Relaxed structures: CsCu2Cl2I

Films of CsCu2Cl2I with (100) faces were cut to different thicknesses. Each has the bulk's composition, and bare surfaces. The in-plane lattice was held at the bulk's, and all atoms relaxed.

CsCu2Cl2I (P21/m), relaxed in HSE06:
{"group": "P2_1/m", "cell": {"a": 7.776, "b": 5.696, "c": 8.956, "beta": 110.9}, "sites": [["Cl", "2e", 0.1207, 0.75, 0.7408], ["Cl", "2e", 0.3734, 0.25, 0.632], ["Cs", "2e", 0.1722, 0.75, 0.3677], ["Cu", "4f", 0.3793, 0.0003, 0.8449], ["I", "2e", 0.3116, 0.25, 0.0717]]}

The (100) surface of CsCu2Cl2I (P21/m), 7.1 Å film, relaxed in HSE06:
12
Lattice="5.7122 0 0 0 8.9647 0 0 0 18.383" pbc="T T F"
Cl 4.284 6.339 6.384
Cs 4.284 3.015 7.039
I 1.428 8.824 7.933
Cl 1.428 4.603 8.214
Cu 0.043 6.579 8.158
Cu 2.813 6.579 8.158
Cl 4.284 1.619 10.169
Cu 2.899 8.608 10.225
Cu 5.669 8.608 10.225
I 4.284 6.363 10.45
Cs 1.428 3.207 11.344
Cl 1.428 8.848 11.999

The (100) surface of CsCu2Cl2I (P21/m), 7.1 Å film, relaxed in PBEsol:
12
Lattice="5.3951 0 0 0 8.7227 0 0 0 18.383" pbc="T T F"
Cl 4.046 6.2 6.457
Cs 4.046 2.926 7.055
I 1.349 8.656 7.826
Cl 1.349 4.5 8.264
Cu 2.699 6.458 8.299
Cu 5.394 6.458 8.299
Cl 4.046 1.554 10.119
Cu 0.001 8.319 10.084
Cu 2.696 8.319 10.084
I 4.046 6.121 10.557
Cs 1.349 3.128 11.328
Cl 1.349 8.577 11.926

The (100) surface of CsCu2Cl2I (P21/m), 7.1 Å film, relaxed in r2SCAN:
12
Lattice="5.5429 0 0 0 8.8007 0 0 0 18.383" pbc="T T F"
Cl 4.157 6.285 6.449
Cs 4.157 2.937 7.03
I 1.386 8.757 7.84
Cl 1.386 4.558 8.223
Cu 0.016 6.538 8.279
Cu 2.755 6.538 8.279
Cu 2.788 8.371 10.104
Cu 5.527 8.371 10.104
Cl 4.157 1.551 10.16
I 4.157 6.153 10.543
Cs 1.386 3.171 11.353
Cl 1.386 8.624 11.934

The (100) surface of CsCu2Cl2I (P21/m), 14.1 Å film, relaxed in HSE06:
24
Lattice="5.7122 0 0 0 8.9647 0 0 0 25.4506" pbc="T T F"
Cl 4.284 6.352 6.286
Cs 4.284 3.063 7.059
I 1.428 8.873 7.676
Cu 0.056 6.611 8.044
Cu 2.8 6.611 8.044
Cl 1.428 4.664 8.222
Cu 0.016 8.664 9.917
Cu 2.84 8.664 9.917
Cl 4.284 1.589 10.117
I 4.284 6.47 10.33
Cs 1.428 3.429 11.591
Cl 1.428 8.857 11.811
Cl 4.284 3.588 13.639
Cs 4.284 0.051 13.859
I 1.428 5.975 15.121
Cl 1.428 1.891 15.333
Cu 2.872 3.781 15.534
Cu 5.696 3.781 15.534
Cl 4.284 7.781 17.229
Cu 2.913 5.833 17.406
Cu 5.656 5.833 17.406
I 4.284 3.572 17.775
Cs 1.428 0.417 18.391
Cl 1.428 6.092 19.165

The (100) surface of CsCu2Cl2I (P21/m), 14.1 Å film, relaxed in PBEsol:
24
Lattice="5.3951 0 0 0 8.7227 0 0 0 25.4506" pbc="T T F"
Cl 4.046 6.215 6.403
Cs 4.046 2.964 7.133
I 1.349 8.703 7.709
Cu 0.004 6.49 8.233
Cu 2.693 6.49 8.233
Cl 1.349 4.554 8.317
Cu 2.698 8.403 9.926
Cu 5.394 8.403 9.926
Cl 4.046 1.587 10.175
I 4.046 6.223 10.508
Cs 1.349 3.346 11.587
Cl 1.349 8.61 11.83
Cl 4.046 3.498 13.62
Cs 4.046 0.04 13.864
I 1.349 5.886 14.943
Cl 1.349 1.798 15.276
Cu 0.001 3.705 15.525
Cu 2.697 3.705 15.525
Cl 4.046 7.554 17.133
Cu 2.702 5.619 17.218
Cu 5.391 5.619 17.218
I 4.046 3.405 17.742
Cs 1.349 0.421 18.317
Cl 1.349 5.893 19.047

The (100) surface of CsCu2Cl2I (P21/m), 14.1 Å film, relaxed in r2SCAN:
24
Lattice="5.5429 0 0 0 8.8007 0 0 0 25.4506" pbc="T T F"
Cl 4.157 6.29 6.371
Cs 4.157 2.966 7.07
I 1.386 8.796 7.685
Cl 1.386 4.592 8.242
Cu 0.032 6.553 8.182
Cu 2.74 6.553 8.182
Cu 2.781 8.45 9.904
Cu 5.533 8.45 9.904
Cl 4.157 1.57 10.176
I 4.157 6.256 10.46
Cs 1.386 3.38 11.585
Cl 1.386 8.661 11.804
Cl 4.157 3.556 13.647
Cs 4.157 0.036 13.866
I 1.386 5.961 14.991
Cl 1.386 1.846 15.274
Cu 0.009 3.767 15.547
Cu 2.762 3.767 15.547
Cl 4.157 7.625 17.208
Cu 2.803 5.664 17.268
Cu 5.511 5.664 17.268
I 4.157 3.421 17.766
Cs 1.386 0.45 18.381
Cl 1.386 5.927 19.08

The (100) surface of CsCu2Cl2I (P21/m), 21.2 Å film, relaxed in HSE06:
36
Lattice="5.7122 0 0 0 8.9647 0 0 0 32.5183" pbc="T T F"
Cl 4.284 6.475 6.224
Cs 4.284 3.181 6.983
I 1.428 0.022 7.627
Cu 0.053 6.73 7.987
Cu 2.803 6.73 7.987
Cl 1.428 4.78 8.145
Cu 0.015 8.77 9.872
Cu 2.841 8.77 9.872
Cl 4.284 1.698 10.036
I 4.284 6.574 10.274
Cs 1.428 3.502 11.473
Cl 1.428 8.959 11.764
Cl 4.284 3.606 13.54
Cs 4.284 0.111 13.859
I 1.428 6.026 14.89
Cl 1.428 1.902 15.347
Cu 0.026 3.8 15.399
Cu 2.83 3.8 15.399
Cu 2.883 5.902 17.119
Cu 5.686 5.902 17.119
Cl 4.284 7.8 17.171
I 4.284 3.676 17.628
Cs 1.428 0.627 18.659
Cl 1.428 6.096 18.979
Cl 4.284 0.743 20.755
Cs 4.284 6.2 21.046
I 1.428 3.128 22.244
Cl 1.428 8.004 22.483
Cu 2.871 0.932 22.646
Cu 5.697 0.932 22.646
Cl 4.284 4.922 24.373
Cu 2.909 2.972 24.532
Cu 5.659 2.972 24.532
I 4.284 0.715 24.891
Cs 1.428 6.521 25.535
Cl 1.428 3.227 26.294

The (100) surface of CsCu2Cl2I (P21/m), 21.2 Å film, relaxed in PBEsol:
36
Lattice="5.3951 0 0 0 8.7227 0 0 0 32.5183" pbc="T T F"
Cl 4.046 6.306 6.391
Cs 4.046 3.05 7.102
I 1.349 0.065 7.703
Cu 0.002 6.576 8.224
Cu 2.696 6.576 8.224
Cl 1.349 4.64 8.291
Cu 0.003 8.483 9.926
Cu 2.694 8.483 9.926
Cl 4.046 1.668 10.144
I 4.046 6.302 10.5
Cs 1.349 3.411 11.534
Cl 1.349 8.694 11.833
Cl 4.046 3.517 13.576
Cs 4.046 0.092 13.916
I 1.349 5.936 14.829
Cl 1.349 1.829 15.346
Cu 0.013 3.736 15.462
Cu 2.685 3.736 15.462
Cu 2.71 5.704 17.056
Cu 5.382 5.704 17.056
Cl 4.046 7.611 17.172
I 4.046 3.504 17.689
Cs 1.349 0.625 18.602
Cl 1.349 5.923 18.943
Cl 4.046 0.746 20.685
Cs 4.046 6.029 20.985
I 1.349 3.138 22.018
Cl 1.349 7.772 22.375
Cu 2.701 0.957 22.592
Cu 5.392 0.957 22.592
Cl 4.046 4.8 24.227
Cu 2.699 2.864 24.294
Cu 5.393 2.864 24.294
I 4.046 0.652 24.815
Cs 1.349 6.39 25.416
Cl 1.349 3.134 26.127

The (100) surface of CsCu2Cl2I (P21/m), 21.2 Å film, relaxed in r2SCAN:
36
Lattice="5.5429 0 0 0 8.8007 0 0 0 32.5183" pbc="T T F"
Cl 4.157 6.375 6.34
Cs 4.157 3.046 7.028
I 1.386 0.073 7.662
Cl 1.386 4.675 8.2
Cu 0.025 6.635 8.157
Cu 2.746 6.635 8.157
Cu 2.775 8.523 9.887
Cu 5.539 8.523 9.887
Cl 4.157 1.641 10.133
I 4.157 6.33 10.437
Cs 1.386 3.435 11.513
Cl 1.386 8.739 11.788
Cl 4.157 3.572 13.581
Cs 4.157 0.084 13.886
I 1.386 6.008 14.844
Cl 1.386 1.856 15.3
Cu 0.04 3.782 15.454
Cu 2.732 3.782 15.454
Cu 2.811 5.742 17.064
Cu 5.503 5.742 17.064
Cl 4.157 7.669 17.218
I 4.157 3.516 17.674
Cs 1.386 0.639 18.632
Cl 1.386 5.953 18.937
Cl 4.157 0.786 20.73
Cs 4.157 6.089 21.005
I 1.386 3.195 22.081
Cl 1.386 7.883 22.386
Cu 0.004 1.002 22.632
Cu 2.768 1.002 22.632
Cl 4.157 4.849 24.318
Cu 2.797 2.89 24.361
Cu 5.518 2.89 24.361
I 4.157 0.65 24.857
Cs 1.386 6.478 25.491
Cl 1.386 3.15 26.178
